Computed properties of CsRb3C4O4 (Amm2)

This crystal was derived from CsCO (I4/mmm) by replacing 75% of the Cs by Rb in an ordered pattern.

HSE06: hybrid DFT (VASP), gave the structure
r2SCAN: meta-GGA DFT (VASP), relaxed for itself
MACE-MPA-0: machine-learned potential, relaxed for itself

Computing times, on virtual CPUs of a shared AMD EPYC server
Method | k-points | One run
HSE06 (VASP) | 3×3×3 | 4.5 min on 12 CPUs
r2SCAN (VASP) | 5×5×5 | 4.2 min on 1 CPU
MS-B86bl (VASP) | 5×5×5 | 2.9 min on 2 CPUs
revTPSS (VASP) | 5×5×5 | 7.5 min on 1 CPU
RS-DDH (VASP) | 3×3×3 | 2.7 min on 12 CPUs
MACE-MPA-0 | n/a | under 1 s on 1 CPU
One run is the wall time to compute the 12-atom cell from scratch, at fixed geometry with those k-points, plus any analysis of its bands, orbitals and charges, which differs between methods. One run of RS-DDH (VASP) leaves out the run for its permittivity. Semilocal runs correct the energies, forces and stresses of HSE06 (VASP) for a coarse k-mesh, and a single run's time leaves them out.

A machine-learned potential finds that this structure, once disturbed, distorts and gains at least 5 meV per atom. The formation energy's elemental references include diamond-cubic C. The HSE06 k-mesh is coarse, which can put its gap about 0.05 eV off.

The crystal is orthorhombic (Amm2). Its primitive cell in fractional coordinates:
a, b, c = 5.995, 6, 7.265 Å; α, β, γ = 114.39°, 90°, 90°
C 0 0.4493 0.8986
C 0.5 0.9563 0.9126
C 0.5 0.0491 0.0983
C 0 0.5421 0.0841
O 0 0.3513 0.7026
O 0.5 0.8583 0.7166
O 0.5 0.1473 0.2946
O 0 0.64 0.2801
Rb 0 0.1412 0.2823
Rb 0.5 0.6427 0.2855
Rb 0.5 0.3596 0.7192
Cs 0 0.8628 0.7256

Band gap (eV): HSE06 gives 3.38, r2SCAN gives 2.77
Formation energy (eV/atom): HSE06 gives −0.844, r2SCAN gives −0.960, MACE-MPA-0 gives −0.934
Volume per atom (Å³): HSE06 gives 19.83, r2SCAN gives 19.39, MACE-MPA-0 gives 20.46
Harmonic-mean electron mass (m_e): r2SCAN gives 0.600

In HSE06 the gap is nearly direct in this ordered cell; the conduction edge is mainly Rb s and O s. The hybrid RS-DDH in the program VASP disagrees on the band gap, giving 4.78 eV.

At 0 K, MACE-MPA-0 finds it unstable, with imaginary vibration at the zone centre (down to 159i cm⁻¹).